Relaxed structures: Co6PtPd

A uniaxial stress strained Co6PtPd along [110]. Positive strain is tensile. The atoms and the rest of the lattice relaxed, so that the only stress is the imposed one.

Co6PtPd (P4/mmm), +1.2% uniaxial strain along [110], spin-polarized, relaxed in PBEsol (VASP):
{"group": "Cmmm", "cell": {"a": 5.092, "b": 5.151, "c": 7.137}, "sites": [["Co", "2b", 0, 0.5, 0], ["Co", "2c", 0, 0.5, 0.5], ["Co", "8m", 0.25, 0.25, 0.249], ["Pd", "2a", 0, 0, 0], ["Pt", "2d", 0, 0, 0.5]]}

Co6PtPd (P4/mmm), +2.4% uniaxial strain along [110], spin-polarized, relaxed in PBEsol (VASP):
{"group": "Cmmm", "cell": {"a": 5.094, "b": 5.212, "c": 7.086}, "sites": [["Co", "2b", 0, 0.5, 0], ["Co", "2c", 0, 0.5, 0.5], ["Co", "8m", 0.25, 0.25, 0.249], ["Pd", "2a", 0, 0, 0], ["Pt", "2d", 0, 0, 0.5]]}

Co6PtPd (P4/mmm), +3.6% uniaxial strain along [110], spin-polarized, relaxed in PBEsol (VASP):
{"group": "Cmmm", "cell": {"a": 5.096, "b": 5.273, "c": 7.034}, "sites": [["Co", "2b", 0, 0.5, 0], ["Co", "2c", 0, 0.5, 0.5], ["Co", "8m", 0.25, 0.25, 0.249], ["Pd", "2a", 0, 0, 0], ["Pt", "2d", 0, 0, 0.5]]}

Co6PtPd (P4/mmm), +3.6% uniaxial strain along [110], other dimensions held, spin-polarized, relaxed in PBEsol (VASP):
{"group": "Cmmm", "cell": {"a": 5.09, "b": 5.273, "c": 7.188}, "sites": [["Co", "2b", 0, 0.5, 0], ["Co", "2c", 0, 0.5, 0.5], ["Co", "8m", 0.25, 0.25, 0.2492], ["Pd", "2a", 0, 0, 0], ["Pt", "2d", 0, 0, 0.5]]}
